Relaxed structures: Hf3SiO8

Films of Hf3SiO8 were cut with (010) or (100) faces. Each has the bulk's composition, and bare surfaces. Indices refer to the conventional cell of the ordered crystal (Cmmm). The in-plane lattice was held at the bulk's, and all atoms relaxed.

Hf3SiO8 (Cmmm), relaxed in PBEsol (Quantum ESPRESSO):
{"group": "Cmmm", "cell": {"a": 6.591, "b": 6.605, "c": 6.19}, "sites": [["Hf", "2c", 0, 0.5, 0.5], ["Hf", "4k", 0, 0, 0.2398], ["O", "4i", 0, 0.2195, 0], ["O", "4j", 0, 0.1928, 0.5], ["O", "8o", 0.1842, 0.5, 0.2203], ["Si", "2b", 0, 0.5, 0]]}

The (010) surface of Hf3SiO8 (Cmmm), 9.9 Å film, relaxed in PBEsol (Quantum ESPRESSO):
36
Lattice="6.1905 0 0 0 6.5907 0 0 0 22.478" pbc="T T F"
O 0 3.295 6.598
O 3.095 3.295 6.654
O 1.331 1.152 7.84
O 4.86 1.152 7.84
Hf 1.498 3.295 7.819
Hf 4.692 3.295 7.819
O 1.331 5.439 7.84
O 4.86 5.439 7.84
Hf 3.095 0 7.949
Si 0 0 8.143
O 3.095 3.295 9.232
O 0 3.295 9.438
O 0 0 9.837
O 3.095 0 9.899
Hf 1.509 0 11.239
Hf 4.682 0 11.239
O 1.386 2.037 11.239
O 4.805 2.037 11.239
Si 0 3.295 11.239
Hf 3.095 3.295 11.239
O 1.386 4.554 11.239
O 4.805 4.554 11.239
O 0 0 12.641
O 3.095 0 12.579
O 0 3.295 13.04
O 3.095 3.295 13.246
Si 0 0 14.335
Hf 3.095 0 14.529
O 1.331 1.152 14.639
O 4.86 1.152 14.639
O 1.331 5.439 14.639
O 4.86 5.439 14.639
Hf 1.498 3.295 14.659
Hf 4.692 3.295 14.659
O 3.095 3.295 15.824
O 0 3.295 15.88

The (100) surface of Hf3SiO8 (Cmmm), 9.9 Å film, relaxed in PBEsol (Quantum ESPRESSO):
36
Lattice="6.6047 0 0 0 6.1905 0 0 0 22.0029" pbc="T T F"
O 0 1.352 6.513
O 0 4.838 6.513
Hf 0 3.095 7.445
O 1.97 0 7.547
O 4.635 0 7.547
Si 0 0 7.584
O 2.059 3.095 7.609
O 4.546 3.095 7.609
Hf 3.302 1.499 7.836
Hf 3.302 4.692 7.836
O 0 1.321 8.937
O 0 4.869 8.937
O 3.302 1.376 9.793
O 3.302 4.815 9.793
O 1.518 0 11.001
Si 3.302 0 11.001
O 5.086 0 11.001
Hf 0 1.492 11.001
O 1.297 3.095 11.001
Hf 3.302 3.095 11.001
O 5.308 3.095 11.001
Hf 0 4.699 11.001
O 3.302 1.376 12.21
O 3.302 4.815 12.21
O 0 1.321 13.065
O 0 4.869 13.065
Hf 3.302 1.499 14.167
Hf 3.302 4.692 14.167
Si 0 0 14.419
O 2.059 3.095 14.394
O 4.546 3.095 14.394
O 1.97 0 14.456
O 4.635 0 14.456
Hf 0 3.095 14.558
O 0 1.352 15.489
O 0 4.838 15.489
